Relaxed structures: Co4NiSi10

The amount of Mn in Co4NiSi10 was varied, by putting it in place of one Co atom (site 1 of 2) in cells of 30 and 15 atoms. In each cell the atoms and the lattice relaxed.

Mn substituting for Co (site 1 of 2) in Co4NiSi10 (I4/mmm), 12.5% Mn, spin-polarized, relaxed in PBEsol:
{"group": "Amm2", "cell": {"a": 5.326, "b": 5.324, "c": 26.73}, "sites": [["Co", "2a", 0, 0, 0.1997], ["Co", "2a", 0, 0, 0.6003], ["Co", "2a", 0, 0, 0.7989], ["Co", "2b", 0.5, 0, 0.0999], ["Co", "2b", 0.5, 0, 0.2989], ["Co", "2b", 0.5, 0, 0.6998], ["Co", "2b", 0.5, 0, 0.9004], ["Mn", "2a", 0, 0, 0.3999], ["Ni", "2a", 0, 0, 0.0011], ["Ni", "2b", 0.5, 0, 0.5012], ["Si", "8f", 0.2499, 0.2499, 0.5517], ["Si", "8f", 0.2499, 0.25, 0.2495], ["Si", "8f", 0.2502, 0.2499, 0.1504], ["Si", "8f", 0.2503, 0.2498, 0.9492], ["Si", "8f", 0.2512, 0.249, 0.8491]]}

Mn substituting for Co (site 1 of 2) in Co4NiSi10 (I4/mmm), 12.5% Mn, spin-polarized, relaxed in r2SCAN (doubtful):
{"group": "Amm2", "cell": {"a": 5.34, "b": 5.339, "c": 26.762}, "sites": [["Co", "2a", 0, 0, 0.1996], ["Co", "2a", 0, 0, 0.5999], ["Co", "2a", 0, 0, 0.7986], ["Co", "2b", 0.5, 0, 0.0998], ["Co", "2b", 0.5, 0, 0.2986], ["Co", "2b", 0.5, 0, 0.6998], ["Co", "2b", 0.5, 0, 0.9007], ["Mn", "2a", 0, 0, 0.3998], ["Ni", "2a", 0, 0, 0.0015], ["Ni", "2b", 0.5, 0, 0.5015], ["Si", "8f", 0.2498, 0.2497, 0.249], ["Si", "8f", 0.25, 0.25, 0.5522], ["Si", "8f", 0.2501, 0.25, 0.6503], ["Si", "8f", 0.2533, 0.2467, 0.9505], ["Si", "8f", 0.2548, 0.2452, 0.848]]}

Mn substituting for Co (site 1 of 2) in Co4NiSi10 (I4/mmm), 25% Mn, spin-polarized, relaxed in PBEsol:
15
Lattice="0 -3.7079 0 -3.7079 0 0 1.8539 -1.8539 -13.9593" pbc="T T T"
Ni -1.854 -1.854 -13.836
Si -1.854 -3.708 -12.442
Si 0 -1.854 -12.442
Co 0 -3.708 -11.136
Si -1.854 -3.708 -9.757
Si 0 -1.854 -9.757
Co -1.854 -1.854 -8.412
Si -1.854 -3.708 -7.065
Si 0 -1.854 -7.065
Co 0 -3.708 -5.704
Si -1.854 -3.708 -4.354
Si 0 -1.854 -4.354
Mn -1.854 -1.854 -2.785
Si -1.854 -3.708 -1.282
Si 0 -1.854 -1.282

Mn substituting for Co (site 1 of 2) in Co4NiSi10 (I4/mmm), 25% Mn, spin-polarized, relaxed in r2SCAN (doubtful):
15
Lattice="0 -3.7175 0 -3.7175 0 0 1.8587 -1.8587 -14.0778" pbc="T T T"
Ni -1.859 -1.859 -13.919
Si -1.859 -3.717 -12.515
Si 0 -1.859 -12.515
Co 0 -3.717 -11.226
Si -1.859 -3.717 -9.84
Si 0 -1.859 -9.84
Co -1.859 -1.859 -8.495
Si -1.859 -3.717 -7.151
Si 0 -1.859 -7.151
Co 0 -3.717 -5.786
Si -1.859 -3.717 -4.465
Si 0 -1.859 -4.465
Mn -1.859 -1.859 -2.813
Si -1.859 -3.717 -1.22
Si 0 -1.859 -1.22

Mn substituting for Co (site 1 of 2) in Co4NiSi10 (I4/mmm), 25% Mn, spin-polarized, relaxed in HSE06 (doubtful):
15
Lattice="0 -3.7015 0 -3.7015 0 0 1.8508 -1.8508 -14.2367" pbc="T T T"
Ni -1.851 -1.851 -14.035
Si -1.851 -3.702 -12.62
Si 0 -1.851 -12.62
Co 0 -3.702 -11.34
Si -1.851 -3.702 -9.95
Si 0 -1.851 -9.95
Co -1.851 -1.851 -8.602
Si -1.851 -3.702 -7.261
Si 0 -1.851 -7.261
Co 0 -3.702 -5.889
Si -1.851 -3.702 -4.579
Si 0 -1.851 -4.579
Mn -1.851 -1.851 -2.854
Si -1.851 -3.702 -1.178
Si 0 -1.851 -1.178
